Relaxed structures: SnGeSSe3

One point defect at a time was put into SnGeSSe3: Se-on-Sn antisite; S interstitial. The perfect cell has 24 atoms. Its lattice was held, and the atoms relaxed.

SnGeSSe3 (P3m1), relaxed in PBE+D3(BJ) (VASP):
{"group": "P3m1", "cell": {"a": 3.68, "c": 11.816}, "sites": [["Ge", "1b", "1/3", "2/3", 0.4923], ["S", "1c", "2/3", "1/3", 0.379], ["Se", "1a", 0, 0, 0.1434], ["Se", "1a", 0, 0, 0.617], ["Se", "1c", "2/3", "1/3", 0.8642], ["Sn", "1b", "1/3", "2/3", 0.0041]]}

A neutral Se-on-Sn antisite in SnGeSSe3 (P3m1), 24-atom cell, relaxed in PBE+D3(BJ) (VASP):
{"group": "P3m1", "cell": {"a": 7.359, "c": 11.816}, "sites": [["Ge", "1a", 0, 0, 0.5072], ["Ge", "3d", 0.0003, 0.5001, 0.5078], ["S", "1c", "2/3", "1/3", 0.6226], ["S", "3d", 0.1673, 0.3345, 0.621], ["Se", "1a", 0, 0, 0.9957], ["Se", "1b", "1/3", "2/3", 0.3814], ["Se", "1b", "1/3", "2/3", 0.8572], ["Se", "1c", "2/3", "1/3", 0.135], ["Se", "3d", 0.1635, 0.327, 0.1355], ["Se", "3d", 0.3265, 0.1633, 0.8571], ["Se", "3d", 0.3344, 0.1672, 0.3829], ["Sn", "3d", 0.0002, 0.5001, 0.996]]}

A neutral S interstitial in SnGeSSe3 (P3m1), 24-atom cell, relaxed in PBE+D3(BJ) (VASP):
25
Lattice="7.359 0 0 -3.6795 6.3731 0 0 0 11.8157" pbc="T T T"
Se 3.674 2.097 1.539
Se -1.893 5.28 1.467
Se 1.814 5.319 1.539
Se -0.025 2.109 1.552
Se 2.045 0.524 4.228
Se 3.808 4.322 4.247
Se -0.363 4.694 4.228
Se 5.529 1.067 4.489
S 1.882 3.21 4.483
Ge -1.808 3.253 5.949
Ge -3.605 6.367 5.949
Ge 3.729 0.028 6.075
Ge 1.863 3.199 6.75
S 0.048 2.152 7.443
S 3.726 2.158 7.436
S -1.843 5.308 7.378
S 1.893 5.334 7.436
Se 5.5 1.051 10.048
Se 1.826 1.059 10.056
Se -0.009 4.238 10.056
Se 3.658 4.236 10.055
Sn 1.824 3.177 11.723
Sn 5.502 3.159 11.679
Sn -0.026 6.357 11.691
Sn 3.648 6.37 11.679
